In2B6N5P3 (P3m1)

In2B6N5P3 was built from Al2B6N5P3 (P3m1; itself made from BN by substitution) by replacing Al by In.

Structure relaxed by r2SCAN in the program VASP. Relaxed separately: the machine-learned potential MACE-MPA-0.

Computing times, on virtual CPUs of a shared Intel Xeon server
Method | k-points | One run
r2SCAN (VASP) | 12×12×2 | not given
r2SCAN (GPAW) | 12×12×2 | 5.4 min on 8 CPUs
TASK (VASP) | 12×12×2 | not given
HSE06 (VASP) | 12×12×2 | not given
MACE-MPA-0 | n/a | under 1 s on 1 CPU
One run is the wall time to compute the 16-atom cell from scratch, at fixed geometry with those k-points, plus any analysis of its bands, orbitals and charges, which differs between methods. HSE06 (VASP) takes its exact exchange from every second k-point along each axis.

A machine-learned potential finds that this structure, once disturbed, distorts and gains at least 301 meV per atom. The formation energy's elemental references include orthorhombic P. The density of states is a broadened average over interpolated bands, and can be 20% or more from the value at the Fermi level itself.

Method | Formation energy (eV/atom) | Volume per atom (Å³) | Bulk modulus (GPa) | Density of states within 0.4 eV of E_F (states/eV per atom)
r2SCAN | −0.090 | 10.46 | n/a | 0.05
MACE-MPA-0 | −0.048 | 10.29 | 204 | n/a

It has no band gap in r2SCAN. It has none in HSE06 either.

At 0 K, MACE-MPA-0 finds it unstable, with imaginary vibration in a supercell of 64 atoms (down to 159i cm⁻¹).

The crystal is trigonal (P3m1). Its primitive cell in POSCAR format:
In2B6N5P3
1.0
2.6411 0 -1.5248
-2.6411 0 -1.5248
0 20.7769 0
B N In P
6 5 2 3
Direct
0 0 0.2279
0.6667 0.3333 0.1249
0 0 0.4598
0.6667 0.3333 0.3577
0 0 0.0263
0.6667 0.3333 0.895
0 0 0.1513
0.6667 0.3333 0.0514
0 0 0.383
0 0 0.6705
0.6667 0.3333 0.8224
0 0 0.7704
0.6667 0.3333 0.618
0.6667 0.3333 0.2637
0.6667 0.3333 0.4952
0 0 0.9324